Relaxed structures: Ag2ZnGeH8

In Ag2ZnGeH8, every Ge atom was replaced by Si or Sn. Each began in the structure of Ag2ZnGeH8, and the atoms and the lattice relaxed within its symmetry.

Ag2ZnGeH8 (P3m1), unstable to distortion according to a learned potential, relaxed in PBE (Quantum ESPRESSO):
{"group": "P3m1", "cell": {"a": 4.743, "c": 9.288}, "sites": [["Ag", "1b", "1/3", "2/3", 0.1975], ["Ag", "1c", "2/3", "1/3", 0.6092], ["Ge", "1c", "2/3", "1/3", 0.9961], ["H", "1b", "1/3", "2/3", 0.3785], ["H", "1c", "2/3", "1/3", 0.8273], ["H", "3d", 0.1432, 0.2863, 0.6087], ["H", "3d", 0.3177, 0.1589, 0.0614], ["Zn", "1b", "1/3", "2/3", 0.5711]]}

Ag2ZnSiH8 (P3m1), unstable to distortion according to a learned potential, relaxed in PBE (Quantum ESPRESSO):
{"group": "P3m1", "cell": {"a": 4.734, "c": 9.159}, "sites": [["Ag", "1b", "1/3", "2/3", 0.189], ["Ag", "1c", "2/3", "1/3", 0.605], ["H", "1b", "1/3", "2/3", 0.373], ["H", "1c", "2/3", "1/3", 0.8389], ["H", "3d", 0.1429, 0.2857, 0.6065], ["H", "3d", 0.3247, 0.1623, 0.0643], ["Si", "1c", "2/3", "1/3", 0.0036], ["Zn", "1b", "1/3", "2/3", 0.5682]]}

Ag2ZnSnH8 (P3m1), unstable to distortion according to a learned potential, relaxed in PBE (Quantum ESPRESSO):
{"group": "P3m1", "cell": {"a": 4.783, "c": 9.304}, "sites": [["Ag", "1b", "1/3", "2/3", 0.1893], ["Ag", "1c", "2/3", "1/3", 0.6052], ["H", "1b", "1/3", "2/3", 0.3717], ["H", "1c", "2/3", "1/3", 0.81], ["H", "3d", 0.145, 0.29, 0.6027], ["H", "3d", 0.2854, 0.1427, 0.0814], ["Sn", "1c", "2/3", "1/3", 0.9999], ["Zn", "1b", "1/3", "2/3", 0.5617]]}

Ag2ZnSiH8 (P3m1), held on the lattice of Ag2ZnGeH8, relaxed in r2SCAN (VASP):
{"group": "P3m1", "cell": {"a": 4.705, "c": 8.965}, "sites": [["Ag", "1b", "1/3", "2/3", 0.1861], ["Ag", "1c", "2/3", "1/3", 0.602], ["H", "1b", "1/3", "2/3", 0.3724], ["H", "1c", "2/3", "1/3", 0.8365], ["H", "3d", 0.1443, 0.2887, 0.6084], ["H", "3d", 0.3258, 0.1629, 0.0653], ["Si", "1c", "2/3", "1/3", 0.003], ["Zn", "1b", "1/3", "2/3", 0.5689]]}

Ag2ZnSiH8 (P3m1), held on the lattice of Ag2ZnGeH8, relaxed in PBE (Quantum ESPRESSO):
{"group": "P3m1", "cell": {"a": 4.743, "c": 9.289}, "sites": [["Ag", "1b", "1/3", "2/3", 0.194], ["Ag", "1c", "2/3", "1/3", 0.6052], ["H", "1b", "1/3", "2/3", 0.3751], ["H", "1c", "2/3", "1/3", 0.84], ["H", "3d", 0.143, 0.286, 0.6059], ["H", "3d", 0.3255, 0.1628, 0.0621], ["Si", "1c", "2/3", "1/3", 0.0024], ["Zn", "1b", "1/3", "2/3", 0.5691]]}
